Relaxed structures: Ag5Al3

In Ag5Al3, one Ag atom in 20 (site 4 of 5) was replaced by Li, Cd or In. All runs used one cell of 32 atoms, in which the atoms and the lattice relaxed.

Li substituting for Ag (site 4 of 5) in Ag5Al3 (R3m), 1 in 20, relaxed in r2SCAN:
{"group": "R3m", "cell": {"a": 5.827, "c": 54.191}, "sites": [["Ag", "3a", 0, 0, 0.0001], ["Ag", "3a", 0, 0, 0.3772], ["Ag", "3a", 0, 0, 0.7549], ["Ag", "3a", 0, 0, 0.8788], ["Ag", "9b", 0.0002, 0.5001, 0.0001], ["Ag", "9b", 0.0002, 0.5001, 0.5017], ["Ag", "9b", 0.0004, 0.5002, 0.879], ["Ag", "9b", 0.0009, 0.5005, 0.3772], ["Ag", "9b", 0.001, 0.5005, 0.7543], ["Al", "3a", 0, 0, 0.1286], ["Al", "3a", 0, 0, 0.2529], ["Al", "3a", 0, 0, 0.6266], ["Al", "9b", 0.0005, 0.5003, 0.6267], ["Al", "9b", 0.0031, 0.5015, 0.1282], ["Al", "9b", 0.1669, 0.3338, 0.5858], ["Li", "3a", 0, 0, 0.5044]]}

Li substituting for Ag (site 4 of 5) in Ag5Al3 (R3m), 1 in 20, relaxed in PBEsol:
{"group": "R3m", "cell": {"a": 5.804, "c": 53.543}, "sites": [["Ag", "3a", 0, 0, 0.1214], ["Ag", "3a", 0, 0, 0.2452], ["Ag", "3a", 0, 0, 0.6227], ["Ag", "3a", 0, 0, 0.9995], ["Ag", "9b", 0.1668, 0.3335, 0.333], ["Ag", "9b", 0.1668, 0.3335, 0.8318], ["Ag", "9b", 0.167, 0.3341, 0.4545], ["Ag", "9b", 0.1672, 0.3343, 0.956], ["Ag", "9b", 0.1672, 0.3344, 0.5791], ["Al", "3a", 0, 0, 0.373], ["Al", "3a", 0, 0, 0.7474], ["Al", "3a", 0, 0, 0.8716], ["Al", "9b", 0.0004, 0.5002, 0.7478], ["Al", "9b", 0.1669, 0.3339, 0.7063], ["Al", "9b", 0.1683, 0.3366, 0.2052], ["Li", "3a", 0, 0, 0.4955]]}

Cd substituting for Ag (site 4 of 5) in Ag5Al3 (R3m), 1 in 20, relaxed in r2SCAN:
{"group": "R3m", "cell": {"a": 5.849, "c": 54.393}, "sites": [["Ag", "3a", 0, 0, 0.1205], ["Ag", "3a", 0, 0, 0.2464], ["Ag", "3a", 0, 0, 0.623], ["Ag", "3a", 0, 0, 0.9999], ["Ag", "9b", 0.0002, 0.5001, 0.6231], ["Ag", "9b", 0.1667, 0.3335, 0.3333], ["Ag", "9b", 0.1668, 0.3335, 0.8317], ["Ag", "9b", 0.167, 0.3339, 0.5794], ["Ag", "9b", 0.1681, 0.3361, 0.4532], ["Al", "3a", 0, 0, 0.3731], ["Al", "3a", 0, 0, 0.7466], ["Al", "3a", 0, 0, 0.8721], ["Al", "9b", 0.0005, 0.5003, 0.7469], ["Al", "9b", 0.002, 0.501, 0.8728], ["Al", "9b", 0.1667, 0.3334, 0.7063], ["Cd", "3a", 0, 0, 0.4959]]}

Cd substituting for Ag (site 4 of 5) in Ag5Al3 (R3m), 1 in 20, relaxed in PBEsol:
{"group": "R3m", "cell": {"a": 5.827, "c": 53.734}, "sites": [["Ag", "3a", 0, 0, 0.1207], ["Ag", "3a", 0, 0, 0.2464], ["Ag", "3a", 0, 0, 0.6229], ["Ag", "3a", 0, 0, 0.9996], ["Ag", "9b", 0.0003, 0.5001, 0.623], ["Ag", "9b", 0.1668, 0.3335, 0.333], ["Ag", "9b", 0.1668, 0.3336, 0.8318], ["Ag", "9b", 0.167, 0.3341, 0.5794], ["Ag", "9b", 0.1682, 0.3364, 0.4534], ["Al", "3a", 0, 0, 0.3727], ["Al", "3a", 0, 0, 0.7469], ["Al", "3a", 0, 0, 0.8722], ["Al", "9b", 0.0006, 0.5003, 0.7472], ["Al", "9b", 0.0021, 0.501, 0.873], ["Al", "9b", 0.1668, 0.3336, 0.706], ["Cd", "3a", 0, 0, 0.4961]]}

In substituting for Ag (site 4 of 5) in Ag5Al3 (R3m), 1 in 20, relaxed in r2SCAN:
{"group": "R3m", "cell": {"a": 5.859, "c": 54.439}, "sites": [["Ag", "3a", 0, 0, 0], ["Ag", "3a", 0, 0, 0.12], ["Ag", "3a", 0, 0, 0.2468], ["Ag", "3a", 0, 0, 0.6232], ["Ag", "9b", 0.0003, 0.5002, 0.6234], ["Ag", "9b", 0.1668, 0.3336, 0.3333], ["Ag", "9b", 0.1668, 0.3337, 0.8317], ["Ag", "9b", 0.167, 0.334, 0.5796], ["Ag", "9b", 0.1685, 0.3369, 0.4528], ["Al", "3a", 0, 0, 0.373], ["Al", "3a", 0, 0, 0.7464], ["Al", "3a", 0, 0, 0.8724], ["Al", "9b", 0.0007, 0.5004, 0.7466], ["Al", "9b", 0.0027, 0.5013, 0.8731], ["Al", "9b", 0.1668, 0.3335, 0.7063], ["In", "3a", 0, 0, 0.4954]]}

In substituting for Ag (site 4 of 5) in Ag5Al3 (R3m), 1 in 20, relaxed in PBEsol:
{"group": "R3m", "cell": {"a": 5.833, "c": 53.832}, "sites": [["Ag", "3a", 0, 0, 0.1203], ["Ag", "3a", 0, 0, 0.2469], ["Ag", "3a", 0, 0, 0.623], ["Ag", "3a", 0, 0, 0.9997], ["Ag", "9b", 0.0004, 0.5002, 0.6232], ["Ag", "9b", 0.1668, 0.3337, 0.333], ["Ag", "9b", 0.1669, 0.3338, 0.8318], ["Ag", "9b", 0.1672, 0.3343, 0.5796], ["Ag", "9b", 0.1687, 0.3373, 0.453], ["Al", "3a", 0, 0, 0.3727], ["Al", "3a", 0, 0, 0.7466], ["Al", "3a", 0, 0, 0.8724], ["Al", "9b", 0.001, 0.5005, 0.7469], ["Al", "9b", 0.0031, 0.5015, 0.8734], ["Al", "9b", 0.1668, 0.3336, 0.7059], ["In", "3a", 0, 0, 0.4955]]}
